Relaxed structures: Ta5Fe

Films of Ta5Fe with (110) faces were cut to different thicknesses. Each has the bulk's composition, and bare surfaces. The in-plane lattice was held at the bulk's, and all atoms relaxed.

Ta5Fe (P4/mmm), spin-polarized, relaxed in PBEsol:
{"group": "P4/mmm", "cell": {"a": 3.175, "c": 9.759}, "sites": [["Fe", "1d", 0.5, 0.5, 0.5], ["Ta", "1a", 0, 0, 0], ["Ta", "2g", 0, 0, 0.3491], ["Ta", "2h", 0.5, 0.5, 0.1731]]}

The (110) surface of Ta5Fe (P4/mmm), 4.5 Å film, spin-polarized, relaxed in PBEsol:
12
Lattice="9.7593 0 0 0 4.4901 0 0 0 15.245" pbc="T T F"
Ta 1.674 0 6.584
Ta 8.085 0 6.584
Ta 0 2.245 6.559
Ta 3.418 2.245 6.576
Ta 6.341 2.245 6.576
Fe 4.88 0 6.81
Fe 4.88 2.245 8.435
Ta 0 0 8.686
Ta 3.418 0 8.669
Ta 6.341 0 8.669
Ta 1.674 2.245 8.66
Ta 8.085 2.245 8.66

The (110) surface of Ta5Fe (P4/mmm), 6.7 Å film, spin-polarized, relaxed in PBEsol:
18
Lattice="9.7593 0 0 0 4.4901 0 0 0 17.4899" pbc="T T F"
Ta 1.646 0 6.508
Ta 8.113 0 6.508
Ta 0 2.245 6.46
Ta 3.417 2.245 6.591
Ta 6.342 2.245 6.591
Fe 4.88 0 6.814
Ta 0 0 8.745
Ta 3.373 0 8.745
Ta 6.386 0 8.745
Ta 1.656 2.245 8.745
Fe 4.88 2.245 8.745
Ta 8.103 2.245 8.745
Fe 4.88 0 10.676
Ta 3.417 2.245 10.899
Ta 6.342 2.245 10.899
Ta 1.646 0 10.982
Ta 8.113 0 10.982
Ta 0 2.245 11.029

The (110) surface of Ta5Fe (P4/mmm), 9.0 Å film, spin-polarized, relaxed in PBEsol:
24
Lattice="9.7593 0 0 0 4.4901 0 0 0 19.7349" pbc="T T F"
Ta 0 2.245 6.485
Ta 1.69 0 6.552
Ta 8.069 0 6.552
Ta 3.426 2.245 6.61
Ta 6.334 2.245 6.61
Fe 4.88 0 6.844
Ta 0 0 8.719
Ta 1.654 2.245 8.711
Fe 4.88 2.245 8.725
Ta 8.106 2.245 8.711
Ta 3.386 0 8.763
Ta 6.373 0 8.763
Ta 1.654 0 11.024
Fe 4.88 0 11.01
Ta 8.106 0 11.024
Ta 0 2.245 11.016
Ta 3.386 2.245 10.972
Ta 6.373 2.245 10.972
Fe 4.88 2.245 12.891
Ta 3.426 0 13.124
Ta 6.334 0 13.124
Ta 0 0 13.25
Ta 1.69 2.245 13.183
Ta 8.069 2.245 13.183
